Crystal record: Hf2Ir2BiSb (P-4m2)

Hf2Ir2BiSb was modelled from HfIrSb (F-43m) by replacing 50% of the Sb by Bi in an ordered pattern.

Structure relaxed by HSE06 in our DFT code. Also run on that structure: rSCAN (GPAW). Relaxed separately: r2SCAN (our DFT code) and the machine-learned potential PET-OMAD-S.

Computing times, on virtual CPUs of a shared AMD EPYC server
Method | k-points | One run
HSE06 (our DFT code) | 6×6×4 | 94 s on 2 CPUs
r2SCAN (our DFT code) | 6×6×4 | 48 s on 1 CPU
rSCAN (GPAW) | 6×6×4 | not given
SCAN+rVV10 (VASP) | 6×6×4 | not given
B3PW91 (VASP) | 4×4×3 | not given
PET-OMAD-S | n/a | under 1 s on 1 CPU
One run is the wall time to compute the 6-atom cell from scratch, at fixed geometry with those k-points, plus any analysis of its bands, orbitals and charges, which differs between methods. Semilocal runs correct the energies, forces and stresses of B3PW91 (VASP) for a coarse k-mesh, and a single run's time leaves them out.

Spin-orbit coupling is left out of the properties listed below, though the crystal holds Bi, Ir and Sb.

Property | Method and value
Band gap (eV) | HSE06 gives 0.86, r2SCAN gives 0.47, rSCAN gives 0.63
Formation energy (eV/atom) | HSE06 gives −0.979, r2SCAN gives −0.868, PET-OMAD-S gives −0.728
Volume per atom (Å³) | HSE06 gives 21.24, r2SCAN gives 21.41, PET-OMAD-S gives 21.08
Bulk modulus (GPa) | PET-OMAD-S gives 154
Harmonic-mean electron mass (m_e) | r2SCAN gives 0.080
Harmonic-mean hole mass (m_e) | r2SCAN gives 0.17
Shear modulus (GPa) | PET-OMAD-S gives 54
Debye temperature from elasticity (K) | PET-OMAD-S gives 237

In HSE06 the gap is direct. Local-orbital optB88-vdW in the program CP2K disagrees on the band gap, giving 0.00 eV. All-electron LDA (VWN) in the program FLEUR disagrees on the band gap, giving 0.10 eV.

At 0 K, HSE06 finds no imaginary vibration at the zone centre.

The crystal is tetragonal (P-4m2). Its primitive cell in POSCAR format:
Hf2Ir2BiSb
1.0
0 -3.1698 3.1698
0 3.1698 3.1698
-6.3422 0 0
Bi Sb Hf Ir
1 1 2 2
Direct
0 0 0.5
0.5 0.5 0
0 0 0
0.5 0.5 0.5
0 0.5 0.2435
0.5 0 0.7565